Tetragonal Sr2CoReO6 from first principles

The starting structure is Materials Project mp-31515.

VASP relaxed the atoms and the lattice in PBE+U, with PBE PAW potentials (O, Co, Sr_sv, Re), a 520 eV cutoff, Gaussian smearing of 0.05 eV, U = 3.32 eV on Co d and 4×4×3 k-points along the computed cell's own vectors. r2SCAN was run once at that geometry, with no U, from the same starting spins. The spins are collinear and spin–orbit coupling is left out, so no moment has an orbital part. An atom's moment is the part within a sphere round it, so the atoms' moments needn't add up to the cell's. In a test, such moments on V to Ni lay typically 0.2 to 0.4 μB from measured ordered moments. In a test, a search of spin orders like the one below ended with antiparallel spins for three in four known antiferromagnets, and with parallel ones for seven in eight ferromagnets.

Computing times, on virtual CPUs of a shared Intel Xeon server
Method | k-points | Work | Runs | Total CPU time
PBE+U (VASP) | 4×4×3 | 1 cell of 20 atoms, relaxed | 16 | 3.6 h
r2SCAN (VASP) | 4×4×3 | 1 cell of 20 atoms, fixed geometry | 1 | 37 min
A total includes any relaxation, mostly from another method's geometry, and further runs for band edges, spin states, other properties or references, whose cells and meshes can differ.

The PBE+U formation energy is against the pure elements, each relaxed by the same method but with no U on Co. It includes the fitted corrections of Wang et al. (2021) that the Materials Project uses: −0.687 eV for each O and −1.638 eV for each Co. In a test on known compounds, such values lay typically 0.05 eV per atom from measured enthalpies, and over 0.18 in one case of ten. It doesn't show whether the crystal is stable against other compounds.

The crystal is tetragonal (I4/m). Its 20-atom cell in fractional coordinates:
a, b, c = 5.631, 5.631, 7.998 Å; α, β, γ = 90°, 90°, 90°
O 0.5 0 0.7419
O 0 0.5 0.2419
O 0 0.5 0.7581
O 0.5 0 0.2581
O 0.8029 0.7785 0
O 0.3029 0.2785 0.5
O 0.2785 0.6971 0
O 0.7785 0.1971 0.5
O 0.7215 0.3029 0
O 0.2215 0.8029 0.5
O 0.1971 0.2215 0
O 0.6971 0.7215 0.5
Co 0 0.5 0.5
Co 0.5 0 0
Sr 0.5 0.5 0.75
Sr 0 0 0.25
Sr 0 0 0.75
Sr 0.5 0.5 0.25
Re 0 0.5 0
Re 0.5 0 0.5

Spin moments in μB, in the same order of atoms:
PBE+U: −0.07 0.07 0.07 −0.07 −0.04 0.04 −0.04 0.04 −0.04 0.04 −0.04 0.04 2.48 −2.48 0.00 0.00 0.00 0.00 −0.07 0.07
r2SCAN: −0.08 0.08 0.08 −0.08 −0.05 0.05 −0.05 0.05 −0.05 0.05 −0.05 0.05 2.52 −2.52 0.00 0.00 0.00 0.00 −0.09 0.09

Property | Method and value
Net spin moment of the 20-atom cell | PBE+U gives 0.00 μB, r2SCAN gives 0.00 μB
Formation energy | PBE+U gives −2.473 eV/atom
Volume | PBE+U gives 12.68 Å³ per atom

In PBE+U the state given has antiparallel spins that cancel, and a gap at the computed k-points. Its spins started with sizes of 4 μB on Co and 1 μB on Re. The crystal was first relaxed from a start with parallel spins, and two other patterns of signs were then tried at that geometry. The lower lay 38 meV per atom of Co or Re below the first state, so it was relaxed in its turn and is the one given. The first had antiparallel spins that don't cancel, with a net moment of 4.00 μB for this cell. An order that wasn't tried may lie lower. The relaxation kept the symmetry of the atoms and their starting spins. Any distortions of under 0.02 Å were then averaged out. The crystal started in the space group P42/m and ended in I4/m. That change may belong to this one state at 0 K, and need not be seen in a sample.

The measured lattice constant a is 5.5631 Å (Crystallography Open Database entry 4031263, 2008), while PBE+U gives 5.631 Å. The measured lattice constant c is 7.9516 Å (Crystallography Open Database entry 4031263, 2008), while PBE+U gives 7.998 Å.